BaNiIn4 (Pmma)

The starting structure is that of BaIrIn4 (Pmma), with Ir replaced by Ni.

VASP relaxed the atoms and the lattice in PBE, with PBE PAW potentials (Ni_pv, In_d, Ba_sv_GW), a 520 eV cutoff, Gaussian smearing of 0.1 eV and 3×6×3 k-points along the computed cell's own vectors. The spins are collinear and spin–orbit coupling is left out, so no moment has an orbital part. An atom's moment is the part within a sphere round it, so the atoms' moments needn't add up to the cell's.

Computing times, on virtual CPUs of a shared server
Method | k-points | Work | Runs | Total CPU time
PBE (VASP) | 3×6×3 | 1 cell of 12 atoms, relaxed | 11 | 20 h
A total includes any relaxation, mostly from another method's geometry, and further runs for band edges, spin states, other properties or references, whose cells and meshes can differ.

The PBE formation energy is against the pure elements, each relaxed by the same method, and has no fitted corrections. In a test on known compounds, such values lay typically 0.05 eV per atom from measured enthalpies, and over 0.18 in one case of ten. It doesn't show whether the crystal is stable against other compounds.

The crystal is orthorhombic, Pmma (No. 51), with a = 8.638 Å, b = 4.395 Å, c = 8.236 Å. These and the sites are of the conventional cell, and the computed one has 12 atoms.

Element | Site | Position | Spin moment in PBE (μB)
Ni | 2e | 1/4, 0, 0.1672 | 0.00
In | 2f | 3/4, 1/2, 0.0644 | 0.00
In | 4j | 0.0713, 1/2, 0.2820 | 0.00
In | 2a | 0, 0, 0 | 0.00
Ba | 2e | 1/4, 0, 0.5955 | 0.00

Net spin moment of the 12-atom cell: PBE gives 0.00 μB
Formation energy: PBE gives −0.299 eV/atom
Volume: PBE gives 26.05 Å³ per atom

In PBE the state given has no atom with a moment of 0.1 μB or more, and no gap or one of under 0.1 eV. Its spins started with sizes of 1.5 μB on Ni. The crystal was first relaxed from a start with parallel spins, and two other patterns of signs were then tried at that geometry. Both ended with much the same moments as the first. An order that wasn't tried may lie lower. The relaxation kept the symmetry of the atoms and their starting spins. Any distortions of under 0.02 Å were then averaged out.